Si4CSn2Ge (P1)

This crystal was built from Si4CGe3 (Cm; itself made from Si by substitution) by replacing 66.7% of the Ge by Sn in an ordered pattern, then rearranging the Sn and Ge atoms into a pattern of space group P1.

Structure relaxed by r2SCAN in our DFT code. Also run on that structure: the hybrid HSE06 (our DFT code).

Computing times, on virtual CPUs of a shared AMD EPYC server
Method | k-points | One run
r2SCAN (our DFT code) | 5×5×5 | 4.1 min on 1 CPU
r2SCAN (VASP) | 5×5×5 | not given
LAK (VASP) | 5×5×5 | not given
HISS (our DFT code) | 5×5×5 | 3.1 min on 8 CPUs
HSE06 (our DFT code) | 5×5×5 | 2.1 min on 8 CPUs
One run is the wall time to compute the 16-atom cell from scratch, at fixed geometry with those k-points, plus any analysis of its bands, orbitals and charges, which differs between methods.

An atom moved by 1.4 Å as the cell relaxed, so its bonds may not be those that it was built with. The cell's proportions changed by 33% as it relaxed. The formation energy's elemental references include diamond-cubic C. HSE06 tends to make a metal's bands too wide and its moments too large, so a GGA is often nearer to measurement. The density of states is a broadened average over interpolated bands, and can be 20% or more from the value at the Fermi level itself.

The crystal is triclinic, P1 (No. 1), with a = 7.005 Å, b = 7.250 Å, c = 7.793 Å, α = 111.0°, β = 96.7°, γ = 114.0°. Its sites are C (0.895, 0.760, 0.240), (0.326, 0.215, 0.355); Si (0.080, 0.667, 0.353), (0.545, 0.136, 0.401), (0.258, 0.945, 0.702), (0.615, 0.186, 0.726), (0.861, 0.278, 0.296), (0.375, 0.748, 0.214), (0.042, 0.081, 0.367), (0.620, 0.619, 0.267); Sn (0.830, 0.630, 0.913), (0.234, 0.648, 0.850), (0.862, 0.085, 0.933), (0.513, 0.586, 0.575); Ge (0.335, 0.221, 0.099), (0.108, 0.194, 0.707).

Property | r2SCAN | HSE06
Formation energy (eV/atom) | 0.382 | n/a
Volume per atom (Å³) | 20.07 | n/a
Density of states within 0.4 eV of E_F (states/eV per atom) | 0.25 | 0.21

It has no band gap in r2SCAN. It has none in HISS or HSE06 either. The tight-binding model GFN1-xTB has no result, as it failed a test of convergence.

At 0 K, the machine-learned potential PET-OMAD-S finds a vibration that is very soft or unstable. In r2SCAN it is unstable against its elements.